Relaxed structures: Mo2SSe3

One point defect at a time was put into Mo2SSe3: S vacancy; S-on-Mo antisite (next to 3 S and 3 Se); S interstitial. The perfect cell has 36 atoms. Its lattice was held, and the atoms relaxed.

A neutral S vacancy in Mo2SSe3 (P-3m1), 36-atom cell, relaxed in PBE+D3(BJ) (GPAW):
{"group": "P31m", "cell": {"a": 5.616, "c": 25.113}, "sites": [["Mo", "1a", 0, 0, 0.1269], ["Mo", "1a", 0, 0, 0.6174], ["Mo", "2b", "1/3", "2/3", 0.1271], ["Mo", "2b", "1/3", "2/3", 0.6175], ["Mo", "3c", 0, 0.3333, 0.8726], ["Mo", "3c", 0, 0.3408, 0.3828], ["S", "2b", "1/3", "2/3", 0.4432], ["S", "3c", 0, 0.3334, 0.5569], ["Se", "1a", 0, 0, 0.3189], ["Se", "1a", 0, 0, 0.8055], ["Se", "1a", 0, 0, 0.9398], ["Se", "2b", "1/3", "2/3", 0.3143], ["Se", "2b", "1/3", "2/3", 0.8055], ["Se", "2b", "1/3", "2/3", 0.9398], ["Se", "3c", 0, 0.3327, 0.1942], ["Se", "3c", 0, 0.3332, 0.6851], ["Se", "3c", 0, 0.3336, 0.0599]]}

A neutral S-on-Mo antisite (next to 3 S and 3 Se) in Mo2SSe3 (P-3m1), 36-atom cell, spin-polarized, relaxed in PBE+D3(BJ) (GPAW):
{"group": "P31m", "cell": {"a": 5.616, "c": 25.113}, "sites": [["Mo", "1a", 0, 0, 0.8732], ["Mo", "2b", "1/3", "2/3", 0.3748], ["Mo", "2b", "1/3", "2/3", 0.8732], ["Mo", "3c", 0, 0.6659, 0.1271], ["Mo", "3c", 0, 0.6667, 0.6186], ["S", "1a", 0, 0, 0.4085], ["S", "1a", 0, 0, 0.5579], ["S", "2b", "1/3", "2/3", 0.5582], ["S", "3c", 0, 0.6489, 0.4406], ["Se", "1a", 0, 0, 0.06], ["Se", "1a", 0, 0, 0.1937], ["Se", "1a", 0, 0, 0.6863], ["Se", "2b", "1/3", "2/3", 0.0599], ["Se", "2b", "1/3", "2/3", 0.1944], ["Se", "2b", "1/3", "2/3", 0.6863], ["Se", "3c", 0, 0.6667, 0.8061], ["Se", "3c", 0, 0.6667, 0.9404], ["Se", "3c", 0, 0.6694, 0.3094]]}

A neutral S interstitial in Mo2SSe3 (P-3m1), 36-atom cell, relaxed in PBE+D3(BJ) (GPAW):
37
Lattice="0 5.616 0 -4.8636 -2.808 0 0 0 25.1128" pbc="T T T"
Se -4.753 0.967 0.946
Se -1.516 0.975 0.946
Se -3.145 3.773 0.985
Mo -4.806 -0.87 2.641
Mo -3.133 1.847 2.641
Mo -1.469 4.741 2.624
S -3.14 3.776 4.007
Se -4.767 0.977 4.368
Se -1.513 0.958 4.368
Se -2.618 4.085 6.157
Se -3.43 1.757 8.312
Se -0.187 1.756 8.311
Se -1.789 4.576 8.462
Mo -1.809 0.877 10.041
Mo -3.467 3.607 10.039
Mo -0.138 3.6 10.042
S -1.8 4.569 11.517
S -3.425 1.76 11.564
S -0.182 1.759 11.564
S -1.695 0.874 14.134
S -3.314 3.685 14.134
S -0.075 3.684 14.135
Mo -3.313 1.814 15.641
Mo -0.07 1.813 15.641
Mo -1.692 4.621 15.643
Se -1.688 0.88 17.322
Se -3.31 3.687 17.323
Se -0.067 3.687 17.322
Se -4.844 -0.946 20.029
Se -3.222 1.861 20.029
Se -1.601 4.67 20.029
Mo -4.841 0.927 21.7
Mo -1.598 0.926 21.7
Mo -3.219 3.735 21.698
Se -4.835 -0.944 23.368
Se -3.215 1.867 23.368
Se -1.597 4.672 23.37
